Relaxed structures: TaAs2

The amount of Ge in TaAs2 was varied, by putting it in place of one As atom (6-fold site) in cells of 36, 18 and 12 atoms. In each cell the atoms and the lattice relaxed.

Ge substituting for As (6-fold site) in TaAs2 (C2/m), 4.17% Ge, relaxed in PBEsol (GPAW):
36
Lattice="-0.8222 5.0489 -6.7625 -0.8222 -5.0489 -6.7625 -9.3295 0 -0.0225" pbc="T T T"
As -7.607 0 -12.809
Ta -10.234 0 -12.264
As -4.753 0 -10.354
As -9.468 -1.656 -10.346
As -9.468 1.656 -10.346
As -7.037 -1.668 -9.973
Ge -2.339 0 -9.979
As -7.037 1.668 -9.973
Ta -6.204 -3.361 -8.101
Ta -1.531 -1.686 -8.054
Ta -6.209 0 -8.094
Ta -1.531 1.686 -8.054
Ta -6.204 3.361 -8.101
As -8.846 -3.358 -7.524
As -4.176 -1.678 -7.505
As -8.846 0 -7.509
As -4.176 1.678 -7.505
As -8.846 3.358 -7.524
As -2.121 -3.381 -6.015
As -6.791 -1.686 -6.045
As -2.12 0 -6.021
As -6.791 1.686 -6.045
As -2.121 3.381 -6.015
Ta -4.77 -3.37 -5.457
Ta -9.433 -1.69 -5.458
Ta -4.77 0 -5.453
Ta -9.433 1.69 -5.458
Ta -4.77 3.37 -5.457
As -3.954 -1.69 -3.582
As -8.617 0 -3.585
As -3.954 1.69 -3.582
As -1.543 -1.715 -3.195
As -6.211 0 -3.208
As -1.543 1.715 -3.195
Ta -0.72 0 -1.325
As -3.36 0 -0.746

Ge substituting for As (6-fold site) in TaAs2 (C2/m), 8.33% Ge, relaxed in PBEsol (GPAW):
18
Lattice="-4.6797 -5.0138 -0.0277 -4.6797 5.0138 -0.0277 3.8308 0 -6.7649" pbc="T T T"
As -2.152 -3.355 -6.052
As -2.145 0 -6.059
As -2.152 3.355 -6.052
Ta -0.126 -1.672 -5.463
Ta -4.783 0 -5.528
Ta -0.126 1.672 -5.463
As -4.013 -1.653 -3.603
As 0.716 0 -3.582
As -4.013 1.653 -3.603
Ge -6.22 0 -3.266
As -1.567 -1.689 -3.216
As -1.567 1.689 -3.216
Ta -5.392 -1.679 -1.333
Ta -0.729 0 -1.334
Ta -5.392 1.679 -1.333
As -3.363 -3.341 -0.763
As -3.369 0 -0.752
As -3.363 3.341 -0.763

Ge substituting for As (6-fold site) in TaAs2 (C2/m), 12.5% Ge, relaxed in PBEsol (GPAW):
12
Lattice="-4.6783 1.6601 -0.0291 0.0032 6.6488 -0.0006 -0.8515 -1.662 -6.8236" pbc="T T T"
As -2.151 -0.003 -6.074
As -2.159 3.331 -6.08
Ta -4.78 6.65 -5.556
Ta -4.811 3.322 -5.521
As -4.02 1.642 -3.617
As -3.989 5.002 -3.639
Ge -1.544 4.979 -3.254
As -1.573 1.665 -3.222
Ta -0.714 0.006 -1.308
Ta -0.713 3.318 -1.315
As -3.346 3.332 -0.761
As -3.359 6.636 -0.774
